Relaxed structures: VC

Biaxial strain was applied to VC in the (001) plane. Positive strain is tensile. The atoms and the rest of the lattice relaxed, so that the only stress is the imposed one.

VC (Fm-3m), -1.6% biaxial strain in the (001) plane, relaxed in PBEsol (GPAW):
{"group": "I4/mmm", "cell": {"a": 2.873, "c": 4.157}, "sites": [["C", "2b", 0, 0, 0.5], ["V", "2a", 0, 0, 0]]}

VC (Fm-3m), -0.8% biaxial strain in the (001) plane, relaxed in PBEsol (GPAW):
{"group": "I4/mmm", "cell": {"a": 2.896, "c": 4.142}, "sites": [["C", "2b", 0, 0, 0.5], ["V", "2a", 0, 0, 0]]}

VC (Fm-3m), +0.8% biaxial strain in the (001) plane, relaxed in PBEsol (GPAW):
{"group": "I4/mmm", "cell": {"a": 2.943, "c": 4.116}, "sites": [["C", "2b", 0, 0, 0.5], ["V", "2a", 0, 0, 0]]}

VC (Fm-3m), +1.6% biaxial strain in the (001) plane, relaxed in PBEsol (GPAW):
{"group": "I4/mmm", "cell": {"a": 2.966, "c": 4.104}, "sites": [["C", "2b", 0, 0, 0.5], ["V", "2a", 0, 0, 0]]}

VC (Fm-3m), +1.6% biaxial strain in the (001) plane, other dimensions held, relaxed in PBEsol (GPAW):
{"group": "I4/mmm", "cell": {"a": 2.966, "c": 4.129}, "sites": [["C", "2b", 0, 0, 0.5], ["V", "2a", 0, 0, 0]]}
